Relaxed structures: HfZrTi2N4

Biaxial strain was applied to HfZrTi2N4 in the (0001) plane. Positive strain is tensile. The atoms and the rest of the lattice relaxed, so that the only stress is the imposed one.

HfZrTi2N4 (R3m), +1% biaxial strain in the (0001) plane, relaxed in PBE (VASP):
{"group": "R3m", "cell": {"a": 3.159, "c": 30.306}, "sites": [["Hf", "3a", 0, 0, 0.2471], ["N", "3a", 0, 0, 0.1253], ["N", "3a", 0, 0, 0.3804], ["N", "3a", 0, 0, 0.623], ["N", "3a", 0, 0, 0.8714], ["Ti", "3a", 0, 0, 0.4968], ["Ti", "3a", 0, 0, 0.7532], ["Zr", "3a", 0, 0, 0.0026]]}

HfZrTi2N4 (R3m), +2% biaxial strain in the (0001) plane, relaxed in PBE (VASP):
{"group": "R3m", "cell": {"a": 3.19, "c": 30.083}, "sites": [["Hf", "3a", 0, 0, 0.7529], ["N", "3a", 0, 0, 0.1284], ["N", "3a", 0, 0, 0.3769], ["N", "3a", 0, 0, 0.6199], ["N", "3a", 0, 0, 0.8747], ["Ti", "3a", 0, 0, 0.2466], ["Ti", "3a", 0, 0, 0.5034], ["Zr", "3a", 0, 0, 0.9973]]}

HfZrTi2N4 (R3m), +3% biaxial strain in the (0001) plane, relaxed in PBE (VASP):
{"group": "R3m", "cell": {"a": 3.222, "c": 29.869}, "sites": [["Hf", "3a", 0, 0, 0.247], ["N", "3a", 0, 0, 0.1253], ["N", "3a", 0, 0, 0.3799], ["N", "3a", 0, 0, 0.6232], ["N", "3a", 0, 0, 0.8718], ["Ti", "3a", 0, 0, 0.4965], ["Ti", "3a", 0, 0, 0.7535], ["Zr", "3a", 0, 0, 0.0028]]}

HfZrTi2N4 (R3m), +3% biaxial strain in the (0001) plane, other dimensions held, relaxed in PBE (VASP):
{"group": "R3m", "cell": {"a": 3.222, "c": 30.537}, "sites": [["Hf", "3a", 0, 0, 0.2472], ["N", "3a", 0, 0, 0.1253], ["N", "3a", 0, 0, 0.3798], ["N", "3a", 0, 0, 0.623], ["N", "3a", 0, 0, 0.8721], ["Ti", "3a", 0, 0, 0.4965], ["Ti", "3a", 0, 0, 0.7534], ["Zr", "3a", 0, 0, 0.0026]]}
